Relaxed structures: Gd2Rh3Al

Hydrostatic pressure was applied to Gd2Rh3Al. The atoms and the lattice relaxed at each pressure.

Gd2Rh3Al (R-3m), spin-polarized, relaxed in rVV10+U (our DFT code):
{"group": "R-3m", "cell": {"a": 5.704, "c": 11.928}, "sites": [["Al", "3a", 0, 0, 0], ["Gd", "6c", 0, 0, 0.3699], ["Rh", "9d", 0, 0.5, 0.5]]}

Gd2Rh3Al (R-3m), at 2.5 GPa, spin-polarized, relaxed in PBEsol (VASP):
{"group": "R-3m", "cell": {"a": 5.546, "c": 11.619}, "sites": [["Al", "3a", 0, 0, 0], ["Gd", "6c", 0, 0, 0.3707], ["Rh", "9d", 0, 0.5, 0.5]]}

Gd2Rh3Al (R-3m), at 2.5 GPa, spin-polarized, relaxed in rVV10+U (our DFT code):
{"group": "R-3m", "cell": {"a": 5.665, "c": 11.865}, "sites": [["Al", "3a", 0, 0, 0], ["Gd", "6c", 0, 0, 0.3704], ["Rh", "9d", 0, 0.5, 0.5]]}

Gd2Rh3Al (R-3m), at 2.5 GPa, spin-polarized, relaxed in r2SCAN (our DFT code):
{"group": "R-3m", "cell": {"a": 5.611, "c": 11.642}, "sites": [["Al", "3a", 0, 0, 0], ["Gd", "6c", 0, 0, 0.3693], ["Rh", "9d", 0, 0.5, 0.5]]}

Gd2Rh3Al (R-3m), at 2.5 GPa, spin-polarized, relaxed in HSE06 (our DFT code):
{"group": "R-3m", "cell": {"a": 5.639, "c": 11.519}, "sites": [["Al", "3a", 0, 0, 0], ["Gd", "6c", 0, 0, 0.3678], ["Rh", "9d", 0, 0.5, 0.5]]}

Gd2Rh3Al (R-3m), at 5 GPa, spin-polarized, relaxed in PBEsol (VASP):
{"group": "R-3m", "cell": {"a": 5.514, "c": 11.567}, "sites": [["Al", "3a", 0, 0, 0], ["Gd", "6c", 0, 0, 0.3711], ["Rh", "9d", 0, 0.5, 0.5]]}

Gd2Rh3Al (R-3m), at 5 GPa, spin-polarized, relaxed in rVV10+U (our DFT code):
{"group": "R-3m", "cell": {"a": 5.629, "c": 11.807}, "sites": [["Al", "3a", 0, 0, 0], ["Gd", "6c", 0, 0, 0.3708], ["Rh", "9d", 0, 0.5, 0.5]]}

Gd2Rh3Al (R-3m), at 5 GPa, spin-polarized, relaxed in r2SCAN (our DFT code):
{"group": "R-3m", "cell": {"a": 5.577, "c": 11.589}, "sites": [["Al", "3a", 0, 0, 0], ["Gd", "6c", 0, 0, 0.3698], ["Rh", "9d", 0, 0.5, 0.5]]}

Gd2Rh3Al (R-3m), at 5 GPa, spin-polarized, relaxed in HSE06 (our DFT code):
{"group": "R-3m", "cell": {"a": 5.603, "c": 11.471}, "sites": [["Al", "3a", 0, 0, 0], ["Gd", "6c", 0, 0, 0.3684], ["Rh", "9d", 0, 0.5, 0.5]]}

Gd2Rh3Al (R-3m), at 7.5 GPa, spin-polarized, relaxed in PBEsol (VASP):
{"group": "R-3m", "cell": {"a": 5.485, "c": 11.516}, "sites": [["Al", "3a", 0, 0, 0], ["Gd", "6c", 0, 0, 0.3715], ["Rh", "9d", 0, 0.5, 0.5]]}

Gd2Rh3Al (R-3m), at 7.5 GPa, spin-polarized, relaxed in rVV10+U (our DFT code):
{"group": "R-3m", "cell": {"a": 5.596, "c": 11.751}, "sites": [["Al", "3a", 0, 0, 0], ["Gd", "6c", 0, 0, 0.3712], ["Rh", "9d", 0, 0.5, 0.5]]}

Gd2Rh3Al (R-3m), at 7.5 GPa, spin-polarized, relaxed in r2SCAN (our DFT code):
{"group": "R-3m", "cell": {"a": 5.546, "c": 11.538}, "sites": [["Al", "3a", 0, 0, 0], ["Gd", "6c", 0, 0, 0.3703], ["Rh", "9d", 0, 0.5, 0.5]]}

Gd2Rh3Al (R-3m), at 7.5 GPa, spin-polarized, relaxed in HSE06 (our DFT code):
{"group": "R-3m", "cell": {"a": 5.571, "c": 11.425}, "sites": [["Al", "3a", 0, 0, 0], ["Gd", "6c", 0, 0, 0.3689], ["Rh", "9d", 0, 0.5, 0.5]]}
